Crystal record: LiAgSi2 (P-6m2)

This crystal was derived from LiAgC2 (P-6m2) by replacing C by Si.

Structure relaxed by PBEsol in the program VASP. Relaxed separately: the machine-learned potential MACE-MPA-0, r2SCAN (GPAW) and optPBE-vdW (VASP).

Computing times, on virtual CPUs of a shared Intel Xeon server
Method | k-points | One run
PBEsol (VASP) | 10×10×6 | not given
optPBE-vdW (VASP) | 10×10×6 | not given
r2SCAN (GPAW) | 10×10×6 | 2.1 min on 2 CPUs
MACE-MPA-0 | n/a | under 1 s on 1 CPU
One run is the wall time to compute the 4-atom cell from scratch, at fixed geometry with those k-points, plus any analysis of its bands, orbitals and charges, which differs between methods.

A machine-learned potential finds that this structure, once disturbed, distorts and gains at least 567 meV per atom. The Fermi velocity is from interpolated bands, which at times puts it 10 to 20% too low. optPBE-vdW is a nonlocal van der Waals functional whose exchange was fitted to molecular dimers. The density of states is a broadened average over interpolated bands, and can be 20% or more from the value at the Fermi level itself.

{"space_group": "P-6m2 (No. 187)", "abc_angstrom": [4.501, 4.501, 6.817], "angles": [90, 90, 120], "sites": [["Li", "1e", 0.6667, 0.3333, 0], ["Si", "2g", 0, 0, 0.1532], ["Ag", "1b", 0, 0, 0.5]]}

Property | PBEsol | MACE-MPA-0 | r2SCAN | optPBE-vdW
Formation energy (eV/atom) | 0.687 | 0.699 | 0.636 | 0.567
Volume per atom (Å³) | 29.90 | 32.52 | 31.83 | 31.54
Density of states at E_F (states/eV per atom) | 0.33 | n/a | 0.13 | 0.22
Highest phonon at Γ (cm⁻¹) | 651 | 585 | 682 | 645
Mean Fermi velocity (10⁵ m/s) | 3.3 | n/a | n/a | 2.7

It has no band gap in PBEsol, and the states at the Fermi level are mainly Si p.

At 0 K, PBEsol finds almost no stiffness against one strain. In PBEsol it is unstable against its elements.